Relaxed structures: Sn2Si7C

In Sn2Si7C, one C atom in 4 was replaced by B, N or O. All runs used one cell of 40 atoms, in which the atoms and the lattice relaxed.

Sn2Si7C (R3m), relaxed in HSE06:
{"group": "R3m", "cell": {"a": 3.859, "c": 47.701}, "sites": [["C", "3a", 0, 0, 0.2539], ["Si", "3a", 0, 0, 0.1032], ["Si", "3a", 0, 0, 0.2937], ["Si", "3a", 0, 0, 0.4527], ["Si", "3a", 0, 0, 0.5022], ["Si", "3a", 0, 0, 0.644], ["Si", "3a", 0, 0, 0.693], ["Si", "3a", 0, 0, 0.8518], ["Sn", "3a", 0, 0, 0.049], ["Sn", "3a", 0, 0, 0.9065]]}

B substituting for C in Sn2Si7C (R3m), 1 in 4, relaxed in r2SCAN:
{"group": "R3m", "cell": {"a": 7.721, "c": 48.072}, "sites": [["B", "3a", 0, 0, 0.7462], ["C", "9b", 0.1676, 0.3352, 0.0797], ["Si", "3a", 0, 0, 0.1483], ["Si", "3a", 0, 0, 0.3081], ["Si", "3a", 0, 0, 0.3565], ["Si", "3a", 0, 0, 0.499], ["Si", "3a", 0, 0, 0.5479], ["Si", "3a", 0, 0, 0.7048], ["Si", "3a", 0, 0, 0.8956], ["Si", "9b", 0.0001, 0.5001, 0.7071], ["Si", "9b", 0.0006, 0.5003, 0.4975], ["Si", "9b", 0.0011, 0.5005, 0.8968], ["Si", "9b", 0.0044, 0.5022, 0.1484], ["Si", "9b", 0.1673, 0.3345, 0.88], ["Si", "9b", 0.1677, 0.3354, 0.6889], ["Si", "9b", 0.1688, 0.3376, 0.6406], ["Sn", "3a", 0, 0, 0.0937], ["Sn", "3a", 0, 0, 0.9491], ["Sn", "9b", 0.0007, 0.5004, 0.9507], ["Sn", "9b", 0.1667, 0.3334, 0.4272]]}

B substituting for C in Sn2Si7C (R3m), 1 in 4, relaxed in PBEsol:
{"group": "R3m", "cell": {"a": 7.692, "c": 47.993}, "sites": [["B", "3a", 0, 0, 0.7536], ["C", "9b", 0.002, 0.501, 0.7535], ["Si", "3a", 0, 0, 0.0009], ["Si", "3a", 0, 0, 0.1432], ["Si", "3a", 0, 0, 0.1917], ["Si", "3a", 0, 0, 0.3519], ["Si", "3a", 0, 0, 0.6047], ["Si", "3a", 0, 0, 0.7951], ["Si", "3a", 0, 0, 0.9521], ["Si", "9b", 0.0015, 0.5008, 0.9535], ["Si", "9b", 0.0023, 0.5011, 0.1442], ["Si", "9b", 0.0052, 0.5026, 0.1926], ["Si", "9b", 0.1668, 0.3336, 0.1261], ["Si", "9b", 0.1671, 0.3341, 0.336], ["Si", "9b", 0.1673, 0.3345, 0.9366], ["Si", "9b", 0.169, 0.3379, 0.6851], ["Sn", "3a", 0, 0, 0.4063], ["Sn", "3a", 0, 0, 0.5512], ["Sn", "9b", 0.1667, 0.3335, 0.7396], ["Sn", "9b", 0.167, 0.3339, 0.8827]]}

B substituting for C in Sn2Si7C (R3m), 1 in 4, relaxed in HSE06:
{"group": "R3m", "cell": {"a": 7.704, "c": 48.017}, "sites": [["B", "3a", 0, 0, 0.7537], ["C", "9b", 0.0018, 0.5009, 0.7535], ["Si", "3a", 0, 0, 0.001], ["Si", "3a", 0, 0, 0.1433], ["Si", "3a", 0, 0, 0.1918], ["Si", "3a", 0, 0, 0.3519], ["Si", "3a", 0, 0, 0.6045], ["Si", "3a", 0, 0, 0.7951], ["Si", "3a", 0, 0, 0.9522], ["Si", "9b", 0.0013, 0.5006, 0.9534], ["Si", "9b", 0.0021, 0.501, 0.1442], ["Si", "9b", 0.0045, 0.5023, 0.1926], ["Si", "9b", 0.1667, 0.3335, 0.1261], ["Si", "9b", 0.167, 0.334, 0.3359], ["Si", "9b", 0.1672, 0.3344, 0.9366], ["Si", "9b", 0.1689, 0.3378, 0.685], ["Sn", "3a", 0, 0, 0.4064], ["Sn", "3a", 0, 0, 0.551], ["Sn", "9b", 0.1668, 0.3337, 0.7396], ["Sn", "9b", 0.167, 0.334, 0.8827]]}

N substituting for C in Sn2Si7C (R3m), 1 in 4, relaxed in r2SCAN:
{"group": "R3m", "cell": {"a": 7.753, "c": 47.593}, "sites": [["C", "9b", 0.0008, 0.5004, 0.7541], ["N", "3a", 0, 0, 0.7541], ["Si", "3a", 0, 0, 0.0027], ["Si", "3a", 0, 0, 0.1441], ["Si", "3a", 0, 0, 0.193], ["Si", "3a", 0, 0, 0.3516], ["Si", "3a", 0, 0, 0.6029], ["Si", "3a", 0, 0, 0.7923], ["Si", "3a", 0, 0, 0.9529], ["Si", "9b", 0.0002, 0.5001, 0.6034], ["Si", "9b", 0.0006, 0.5003, 0.352], ["Si", "9b", 0.1668, 0.3336, 0.1273], ["Si", "9b", 0.1669, 0.3338, 0.3357], ["Si", "9b", 0.167, 0.3341, 0.286], ["Si", "9b", 0.1676, 0.3352, 0.5258], ["Si", "9b", 0.168, 0.3359, 0.4767], ["Sn", "3a", 0, 0, 0.4065], ["Sn", "3a", 0, 0, 0.5483], ["Sn", "9b", 0.0004, 0.5002, 0.5491], ["Sn", "9b", 0.1697, 0.3393, 0.7404]]}

N substituting for C in Sn2Si7C (R3m), 1 in 4, relaxed in PBEsol:
{"group": "R3m", "cell": {"a": 7.718, "c": 47.519}, "sites": [["C", "9b", 0.1669, 0.3339, 0.0795], ["N", "3a", 0, 0, 0.7464], ["Si", "3a", 0, 0, 0.1482], ["Si", "3a", 0, 0, 0.3074], ["Si", "3a", 0, 0, 0.3563], ["Si", "3a", 0, 0, 0.497], ["Si", "3a", 0, 0, 0.5468], ["Si", "3a", 0, 0, 0.7082], ["Si", "3a", 0, 0, 0.897], ["Si", "9b", 0.0004, 0.5002, 0.7063], ["Si", "9b", 0.0005, 0.5003, 0.4974], ["Si", "9b", 0.001, 0.5005, 0.547], ["Si", "9b", 0.0024, 0.5012, 0.308], ["Si", "9b", 0.0032, 0.5016, 0.357], ["Si", "9b", 0.1668, 0.3335, 0.2297], ["Si", "9b", 0.1669, 0.3339, 0.481], ["Sn", "3a", 0, 0, 0.0933], ["Sn", "3a", 0, 0, 0.9515], ["Sn", "9b", 0.0064, 0.5032, 0.0928], ["Sn", "9b", 0.1669, 0.3337, 0.2839]]}

N substituting for C in Sn2Si7C (R3m), 1 in 4, relaxed in HSE06:
{"group": "R3m", "cell": {"a": 7.74, "c": 47.494}, "sites": [["C", "9b", 0.167, 0.3339, 0.0793], ["N", "3a", 0, 0, 0.7461], ["Si", "3a", 0, 0, 0.1483], ["Si", "3a", 0, 0, 0.3068], ["Si", "3a", 0, 0, 0.3559], ["Si", "3a", 0, 0, 0.4973], ["Si", "3a", 0, 0, 0.5471], ["Si", "3a", 0, 0, 0.7079], ["Si", "3a", 0, 0, 0.8973], ["Si", "9b", 0.0002, 0.5001, 0.706], ["Si", "9b", 0.0005, 0.5003, 0.4976], ["Si", "9b", 0.0008, 0.5004, 0.5473], ["Si", "9b", 0.0021, 0.501, 0.3074], ["Si", "9b", 0.0027, 0.5014, 0.3566], ["Si", "9b", 0.1668, 0.3335, 0.23], ["Si", "9b", 0.167, 0.334, 0.4812], ["Sn", "3a", 0, 0, 0.0934], ["Sn", "3a", 0, 0, 0.9519], ["Sn", "9b", 0.0065, 0.5032, 0.0928], ["Sn", "9b", 0.1669, 0.3338, 0.2843]]}

O substituting for C in Sn2Si7C (R3m), 1 in 4, relaxed in r2SCAN:
40
Lattice="-3.8738 6.7671 0.0512 -3.8736 -6.767 -0.0511 3.8736 -2.1352 15.8388" pbc="T T T"
Si -3.876 -4.498 1.043
Si -3.876 2.185 1.009
Si -5.859 -1.151 1.156
Si -1.893 -1.151 1.156
Si -3.876 -2.248 1.856
Si -5.817 1.13 1.882
Si -1.935 1.13 1.882
Si -3.876 4.354 1.954
O -3.877 3.87 3.589
C -3.876 -2.238 3.754
C -5.797 1.212 3.768
C -1.955 1.211 3.768
Sn -2.044 -3.468 4.424
Sn -3.876 0.072 4.44
Sn -0.002 0.106 4.396
Sn -1.834 3.298 4.475
Si -1.917 -3.229 7.034
Si -0.003 0.228 7.026
Si -3.876 0.112 7.058
Si -1.962 3.538 7.085
Si -1.976 -7.735 7.748
Si -3.876 -4.333 7.812
Si -1.903 -0.968 7.799
Si -3.876 2.364 7.824
Si -0.002 -4.393 10.131
Si -1.926 -0.999 10.171
Si 1.921 -1 10.171
Si -0.002 2.427 10.221
Si -1.946 -5.511 10.89
Si -0.003 -2.161 10.935
Si -3.876 -2.105 10.945
Si -1.932 1.256 10.941
Sn -1.96 -5.514 13.479
Sn -0.003 -2.245 13.535
Sn -3.876 -2.094 13.532
Sn -1.918 1.253 13.53
Si -0.003 0.026 14.535
Si -0.002 -6.616 14.556
Si -1.991 -3.299 14.643
Si 1.985 -3.299 14.642

O substituting for C in Sn2Si7C (R3m), 1 in 4, relaxed in PBEsol:
40
Lattice="-3.8623 6.7387 0.0423 -3.8626 -6.7389 -0.0422 3.8623 -2.1467 15.7995" pbc="T T T"
Si -3.865 2.199 1.027
Si -3.865 -4.475 1.068
Si -5.846 -1.139 1.173
Si -1.884 -1.139 1.173
Si -3.865 -2.231 1.862
Si -5.793 1.131 1.88
Si -1.936 1.131 1.88
Si -3.865 4.362 1.984
O -3.864 3.892 3.628
C -3.865 -2.224 3.757
C -5.777 1.199 3.763
C -1.953 1.199 3.763
Sn -0.002 0.113 4.347
Sn -2.063 -3.459 4.418
Sn -3.865 0.064 4.405
Sn -1.805 3.28 4.46
Si -1.917 -3.24 7.015
Si -3.865 0.089 7.019
Si -0.002 0.194 6.976
Si -1.951 3.499 7.057
Si -1.97 -7.725 7.724
Si -3.865 -4.346 7.786
Si -1.897 -0.987 7.766
Si -3.865 2.33 7.786
Si -0.003 -4.394 10.098
Si -1.918 -1.016 10.133
Si 1.913 -1.015 10.133
Si -0.002 2.391 10.183
Si -1.939 -5.509 10.859
Si -0.002 -2.171 10.905
Si -3.865 -2.115 10.902
Si -1.929 1.23 10.901
Sn -1.959 -5.508 13.438
Sn -0.003 -2.269 13.5
Sn -3.865 -2.087 13.482
Sn -1.908 1.231 13.48
Si -0.002 -6.591 14.548
Si -0.003 0.003 14.516
Si -1.999 -3.302 14.627
Si 1.994 -3.302 14.627

O substituting for C in Sn2Si7C (R3m), 1 in 4, relaxed in HSE06:
40
Lattice="-3.8682 6.7589 0.0497 -3.8678 -6.7587 -0.0493 3.8674 -2.1362 15.8005" pbc="T T T"
Si -3.87 -4.492 1.038
Si -3.87 2.188 1.007
Si -5.851 -1.147 1.154
Si -1.888 -1.148 1.155
Si -3.87 -2.245 1.85
Si -5.808 1.131 1.874
Si -1.933 1.131 1.874
Si -3.869 4.353 1.962
O -3.869 3.866 3.595
C -3.871 -2.237 3.747
C -5.783 1.211 3.76
C -1.959 1.211 3.759
Sn -2.042 -3.473 4.415
Sn -3.871 0.071 4.432
Sn -0.002 0.108 4.366
Sn -1.83 3.285 4.465
Si -1.914 -3.227 7.017
Si -3.871 0.107 7.041
Si -0.003 0.226 6.994
Si -1.961 3.532 7.067
Si -1.976 -7.727 7.73
Si -3.871 -4.332 7.791
Si -1.897 -0.969 7.779
Si -3.871 2.357 7.805
Si -0.003 -4.391 10.111
Si -1.922 -1.002 10.148
Si 1.916 -1.002 10.148
Si -0.003 2.421 10.195
Si -1.945 -5.507 10.867
Si -0.003 -2.163 10.917
Si -3.871 -2.104 10.92
Si -1.929 1.252 10.917
Sn -1.962 -5.511 13.45
Sn -0.003 -2.25 13.513
Sn -3.871 -2.091 13.503
Sn -1.912 1.248 13.5
Si -0.003 -6.605 14.512
Si -0.003 0.021 14.495
Si -1.992 -3.299 14.602
Si 1.986 -3.299 14.602
